Relaxed structures: HgZn3S2Se2

In HgZn3S2Se2, every Zn atom was replaced by Be, Mg or Cd. Each began in the structure of HgZn3S2Se2, and the atoms and the lattice relaxed within its symmetry.

HgZn3S2Se2 (Pmm2), relaxed in PBEsol (VASP):
{"group": "Pmm2", "cell": {"a": 3.949, "b": 3.973, "c": 11.345}, "sites": [["Hg", "1c", 0.5, 0, 0.8818], ["S", "1d", 0.5, 0.5, 0.0211], ["S", "1d", 0.5, 0.5, 0.4931], ["Se", "1a", 0, 0, 0.2562], ["Se", "1a", 0, 0, 0.7289], ["Zn", "1b", 0, 0.5, 0.1317], ["Zn", "1b", 0, 0.5, 0.6056], ["Zn", "1c", 0.5, 0, 0.3816]]}

HgZn3S2Se2 (Pmm2), relaxed in PBEsol+D3(BJ) (SIESTA):
{"group": "Pmm2", "cell": {"a": 3.92, "b": 3.958, "c": 11.359}, "sites": [["Hg", "1c", 0.5, 0, 0.8828], ["S", "1d", 0.5, 0.5, 0.0202], ["S", "1d", 0.5, 0.5, 0.4928], ["Se", "1a", 0, 0, 0.256], ["Se", "1a", 0, 0, 0.7295], ["Zn", "1b", 0, 0.5, 0.1312], ["Zn", "1b", 0, 0.5, 0.6049], ["Zn", "1c", 0.5, 0, 0.3826]]}

HgBe3S2Se2 (Pmm2), relaxed in PBEsol (VASP):
{"group": "Pmm2", "cell": {"a": 3.628, "b": 3.662, "c": 10.824}, "sites": [["Be", "1b", 0, 0.5, 0.1439], ["Be", "1b", 0, 0.5, 0.5933], ["Be", "1c", 0.5, 0, 0.3814], ["Hg", "1c", 0.5, 0, 0.8819], ["S", "1d", 0.5, 0.5, 0.0426], ["S", "1d", 0.5, 0.5, 0.4865], ["Se", "1a", 0, 0, 0.2625], ["Se", "1a", 0, 0, 0.7078]]}

HgMg3S2Se2 (Pmm2), relaxed in r2SCAN (VASP):
{"group": "Pmm2", "cell": {"a": 4.157, "b": 4.167, "c": 11.618}, "sites": [["Hg", "1c", 0.5, 0, 0.8815], ["Mg", "1b", 0, 0.5, 0.1247], ["Mg", "1b", 0, 0.5, 0.6119], ["Mg", "1c", 0.5, 0, 0.3813], ["S", "1d", 0.5, 0.5, 0.0119], ["S", "1d", 0.5, 0.5, 0.4968], ["Se", "1a", 0, 0, 0.2531], ["Se", "1a", 0, 0, 0.7388]]}

HgMg3S2Se2 (Pmm2), relaxed in PBEsol (VASP):
{"group": "Pmm2", "cell": {"a": 4.158, "b": 4.161, "c": 11.543}, "sites": [["Hg", "1c", 0.5, 0, 0.8817], ["Mg", "1b", 0, 0.5, 0.1232], ["Mg", "1b", 0, 0.5, 0.6127], ["Mg", "1c", 0.5, 0, 0.3816], ["S", "1d", 0.5, 0.5, 0.01], ["S", "1d", 0.5, 0.5, 0.4974], ["Se", "1a", 0, 0, 0.2526], ["Se", "1a", 0, 0, 0.7408]]}

HgCd3S2Se2 (Pmm2), relaxed in r2SCAN (VASP):
{"group": "Pmm2", "cell": {"a": 4.263, "b": 4.265, "c": 12.02}, "sites": [["Cd", "1b", 0, 0.5, 0.1201], ["Cd", "1b", 0, 0.5, 0.6178], ["Cd", "1c", 0.5, 0, 0.3808], ["Hg", "1c", 0.5, 0, 0.8811], ["S", "1d", 0.5, 0.5, 0.0023], ["S", "1d", 0.5, 0.5, 0.4994], ["Se", "1a", 0, 0, 0.2505], ["Se", "1a", 0, 0, 0.7479]]}

HgCd3S2Se2 (Pmm2), relaxed in PBEsol (VASP):
{"group": "Pmm2", "cell": {"a": 4.228, "b": 4.229, "c": 11.928}, "sites": [["Cd", "1b", 0, 0.5, 0.12], ["Cd", "1b", 0, 0.5, 0.6176], ["Cd", "1c", 0.5, 0, 0.381], ["Hg", "1c", 0.5, 0, 0.8813], ["S", "1d", 0.5, 0.5, 0.0022], ["S", "1d", 0.5, 0.5, 0.4993], ["Se", "1a", 0, 0, 0.2505], ["Se", "1a", 0, 0, 0.748]]}

HgCd3S2Se2 (Pmm2), relaxed in PBEsol+D3(BJ) (SIESTA):
{"group": "Pmm2", "cell": {"a": 4.195, "b": 4.205, "c": 11.814}, "sites": [["Cd", "1b", 0, 0.5, 0.12], ["Cd", "1b", 0, 0.5, 0.6165], ["Cd", "1c", 0.5, 0, 0.3816], ["Hg", "1c", 0.5, 0, 0.8823], ["S", "1d", 0.5, 0.5, 0.0025], ["S", "1d", 0.5, 0.5, 0.4989], ["Se", "1a", 0, 0, 0.2506], ["Se", "1a", 0, 0, 0.7475]]}

HgCd3S2Se2 (Pmm2), held on the lattice of HgZn3S2Se2, relaxed in r2SCAN (VASP):
{"group": "Pmm2", "cell": {"a": 3.97, "b": 3.998, "c": 11.417}, "sites": [["Cd", "1b", 0, 0.5, 0.1203], ["Cd", "1b", 0, 0.5, 0.6174], ["Cd", "1c", 0.5, 0, 0.3819], ["Hg", "1c", 0.5, 0, 0.8826], ["S", "1d", 0.5, 0.5, 0.002], ["S", "1d", 0.5, 0.5, 0.4986], ["Se", "1a", 0, 0, 0.2501], ["Se", "1a", 0, 0, 0.747]]}

HgCd3S2Se2 (Pmm2), held on the lattice of HgZn3S2Se2, relaxed in PBEsol (VASP):
{"group": "Pmm2", "cell": {"a": 3.949, "b": 3.971, "c": 11.344}, "sites": [["Cd", "1b", 0, 0.5, 0.1202], ["Cd", "1b", 0, 0.5, 0.617], ["Cd", "1c", 0.5, 0, 0.382], ["Hg", "1c", 0.5, 0, 0.8826], ["S", "1d", 0.5, 0.5, 0.0022], ["S", "1d", 0.5, 0.5, 0.4987], ["Se", "1a", 0, 0, 0.2503], ["Se", "1a", 0, 0, 0.747]]}
